Crystal record: TaNbCrN3 (Imm2)

TaNbCrN3 was built from TaNbVN3 (Imm2; itself made from NbN by substitution) by replacing V by Cr.

How was it computed?
PBEsol: plane-wave DFT (Quantum ESPRESSO), gave the structure
SevenNet-0: machine-learned potential, relaxed for itself
r2SCAN: meta-GGA DFT (VASP), at the PBEsol geometry

Computing times, on virtual CPUs of a shared server
Method | k-points | One run
PBEsol (Quantum ESPRESSO) | 14×14×14 | 3.6 min on 16 CPUs
r2SCAN (VASP) | 14×14×14 | not given
SevenNet-0 | n/a | under 1 s on 1 CPU
One run is the wall time to compute the 6-atom cell from scratch, at fixed geometry with those k-points, plus any analysis of its bands, orbitals and charges, which differs between methods.

A machine-learned potential finds that this structure, once disturbed, distorts and gains at least 31 meV per atom. The density of states is a broadened average over interpolated bands, and can be 20% or more from the value at the Fermi level itself. Bulk TaNbCrN3 was computed with parallel spins. At its relaxed geometry under PBEsol, one antiparallel start ends about 75 meV per magnetic atom higher, and no other order was tried.

What does the calculation predict?
Property | Method and value
Formation energy (eV/atom) | PBEsol gives −0.966, SevenNet-0 gives −0.784
Spin moment per atom (μB) | PBEsol gives 0.41, r2SCAN gives 0.47
Volume per atom (Å³) | PBEsol gives 9.90, SevenNet-0 gives 10.60
Bulk modulus (GPa) | SevenNet-0 gives 276
Density of states at E_F (states/eV per atom) | PBEsol gives 0.56, r2SCAN gives 0.40

It has no band gap in PBEsol, and the states at the Fermi level are mainly Cr d and Nb d.

What is known of its stability?
At 0 K, SevenNet-0 finds it unstable, with imaginary vibration in a supercell of 48 atoms (down to 72i cm⁻¹).

Where are the atoms?
The crystal is orthorhombic (Imm2). Its primitive cell in fractional coordinates:
a, b, c = 3.042, 4.288, 5.259 Å; α, β, γ = 114.06°, 106.81°, 90°
N 0.9839 0.9839 0.9679
N 0.3384 0.3384 0.6767
N 0.6794 0.6794 0.3587
Cr 0.3291 0.8291 0.6582
Nb 0.6636 0.1636 0.3272
Ta 0.0056 0.5056 0.0113